Ge2SbCl (Amm2)

Ge2SbCl was modelled from Sn2AsBr (Amm2; itself made from SnS by substitution) by replacing Sn by Ge, then replacing Br by Cl, then replacing As by Sb.

How was it computed?
We optimised the atoms and lattice with plane-wave rVV10 in VASP, keeping the symmetry.

Computing times, on virtual CPUs of a shared Intel Xeon (Granite Rapids) server
Method | k-points | One run
rVV10 (VASP) | 9×10×10 | 3.6 min on 1 CPU
One run is the wall time to compute the 4-atom cell from scratch, at fixed geometry with those k-points, plus any analysis of its bands, orbitals and charges, which differs between methods.

The cell's proportions changed by 33% as it relaxed. A machine-learned potential finds that this structure, once disturbed, distorts and gains at least 38 meV per atom. In a related crystal, the mean Fermi velocity still moved on a denser k-mesh. The Fermi velocity is from interpolated bands, which at times puts it 10 to 20% too low. The density of states is a broadened average over interpolated bands, and can be 20% or more from the value at the Fermi level itself. The geometry comes from the rVV10 functional, which tends to make lattice constants too large, by up to about 3%.

Where are the atoms?
The crystal is orthorhombic (Amm2). Its primitive cell in fractional coordinates:
a, b, c = 3.383, 6.909, 6.909 Å; α, β, γ = 38.54°, 90°, 90°
Sb 0 0.6633 0.6633
Cl 0.5 0.3747 0.3747
Ge 0.5 0.0774 0.0774
Ge 0 0.8845 0.8845

What does the calculation predict?
Property | rVV10
Formation energy (eV/atom) | −0.109
Volume per atom (Å³) | 25.16
Density of states at E_F (states/eV per atom) | 0.40
Mean Fermi velocity (10⁵ m/s) | 6.1

It has no band gap in rVV10, and the states at the Fermi level are mainly Ge p and Sb p.